Tetragonal BaBe2PAs from first principles

This crystal was built from SrBe2PAs (I4mm) by replacing Sr by Ba.

The geometry is from HSE06 (VASP, 520 eV cutoff) under symmetry constraints. Single-point runs followed with rSCAN (GPAW). Values from r2SCAN (VASP) and the machine-learned potential SevenNet-0 follow a separate relaxation.

Computing times, on virtual CPUs of a shared Intel Xeon server
Method | k-points | One run
HSE06 (VASP) | 6×6×6 | not given
r2SCAN (VASP) | 7×7×7 | not given
rSCAN (GPAW) | 7×7×7 | 2.8 min on 2 CPUs
TM (VASP) | 7×7×7 | not given
HSEsol (VASP) | 4×4×4 | not given
SevenNet-0 | n/a | under 1 s on 1 CPU
One run is the wall time to compute the 5-atom cell from scratch, at fixed geometry with those k-points, plus any analysis of its bands, orbitals and charges, which differs between methods. Semilocal runs correct the energies, forces and stresses of HSE06 (VASP) for a coarse k-mesh, and a single run's time leaves them out.

The formation energy's elemental references include orthorhombic P.

The crystal is tetragonal (I4mm). Its primitive cell in extended XYZ format, in Å:
5
Lattice="0 -3.7923 0 -3.7923 0 0 1.8961 -1.8961 -6.5013" pbc="T T T"
Be -1.896 -3.792 -3.346
Be 0 -1.896 -3.346
P 0 -3.792 -4.569
As -1.896 -1.896 -2.021
Ba 0 -3.792 -0.005

Be has 2 As at 2.31 and 2 P at 2.26 Å.

Property | Method and value
Band gap (eV) | HSE06 gives 0.71, r2SCAN gives 0.40, rSCAN gives 0.28
Formation energy (eV/atom) | HSE06 gives −0.791, r2SCAN gives −0.815, SevenNet-0 gives −0.703
Volume per atom (Å³) | HSE06 gives 18.70, r2SCAN gives 18.95, SevenNet-0 gives 18.82
Bulk modulus (GPa) | SevenNet-0 gives 62
Harmonic-mean electron mass (m_e) | r2SCAN gives 0.514
Harmonic-mean hole mass (m_e) | r2SCAN gives 0.20
Shear modulus (GPa) | SevenNet-0 gives 31
Debye temperature from elasticity (K) | SevenNet-0 gives 321

In HSE06 the valence edge is mainly As p and P p; the conduction edge is mainly Ba d and Be s. PBEsol+D3(BJ) in the program GPAW disagrees on the band gap, giving 0.00 eV. PBEsol in the program Quantum ESPRESSO disagrees on the band gap, giving 0.00 eV.

At 0 K, PBEsol in the program Quantum ESPRESSO finds no imaginary vibration at the zone centre.